Relaxed structures: Cd4Te3Se

The amount of Bi in Cd4Te3Se was varied, by putting it in place of one Te atom in cells of 32 and 16 atoms. In each cell the atoms and the lattice relaxed.

Bi substituting for Te in Cd4Te3Se (P-43m), 8.33% Bi, relaxed in PBE (GPAW):
{"group": "I-42m", "cell": {"a": 13.051, "c": 12.916}, "sites": [["Bi", "2a", 0, 0, 0], ["Cd", "8i", 0.1273, 0.1273, 0.6231], ["Cd", "8i", 0.1329, 0.1329, 0.115], ["Cd", "16j", 0.1283, 0.3705, 0.3786], ["Se", "8i", 0.2458, 0.2458, 0.4987], ["Te", "2b", 0, 0, 0.5], ["Te", "4c", 0, 0.5, 0], ["Te", "16j", 0.0005, 0.2497, 0.2482]]}

Bi substituting for Te in Cd4Te3Se (P-43m), 16.7% Bi, relaxed in PBE (GPAW):
{"group": "I-4m2", "cell": {"a": 9.284, "c": 12.818}, "sites": [["Bi", "2d", 0, 0.5, 0.75], ["Cd", "8i", 0, 0.237, 0.8674], ["Cd", "8i", 0, 0.2435, 0.3728], ["Se", "4e", 0, 0, 0.2539], ["Te", "2c", 0, 0.5, 0.25], ["Te", "8g", 0.2483, 0.2483, 0]]}
